Crystal record: ScAlAs2 (I41/amd)

This crystal was built from ScAlN2 (P4/mmm; itself made from ScN by substitution) by replacing N by As, then relaxing it anew from a structure of space group I41/amd.

How was it computed?
Structure relaxed by PBEsol in the program GPAW. Also run on that structure: r2SCAN (VASP). Relaxed separately: the machine-learned potential MACE-MPA-0 and PBE (VASP).

Computing times, on virtual CPUs of a shared server
Method | k-points | One run
PBEsol (GPAW) | 9×9×9 | 8 min on 2 CPUs
PBE (VASP) | 9×9×9 | not given
r2SCAN (VASP) | 9×9×9 | not given
MACE-MPA-0 | n/a | under 1 s on 1 CPU
One run is the wall time to compute the 8-atom cell from scratch, at fixed geometry with those k-points, plus any analysis of its bands, orbitals and charges, which differs between methods.

The density of states is a broadened average over interpolated bands, and can be 20% or more from the value at the Fermi level itself.

What does the calculation predict?
Property | PBEsol | MACE-MPA-0 | r2SCAN | PBE
Formation energy (eV/atom) | −0.722 | −0.695 | n/a | −0.693
Volume per atom (Å³) | 19.23 | 19.81 | n/a | 19.94
Bulk modulus (GPa) | n/a | 79 | n/a | n/a
Density of states at E_F (states/eV per atom) | 0.20 | n/a | 0.11 | 0.19

It has no band gap in PBEsol, and the states at the Fermi level are mainly Sc d and As p.

What is known of its stability?
At 0 K, MACE-MPA-0 finds it unstable, with imaginary vibration in a supercell of 64 atoms (down to 31i cm⁻¹). In PBEsol another structure, of space group P4/mmm, lies 21 meV/atom lower.

Where are the atoms?
The crystal is tetragonal (I41/amd). Its primitive cell in fractional coordinates:
a, b, c = 6.512, 6.512, 6.512 Å; α, β, γ = 130.99°, 130.99°, 71.82°
As 0.4922 0.9922 0.5
As 0.2578 0.2578 0
As 0.0078 0.5078 0.5
As 0.7422 0.7422 0
Al 0.25 0.75 0.5
Al 0.5 0.5 0
Sc 0.75 0.25 0.5
Sc 0 0 0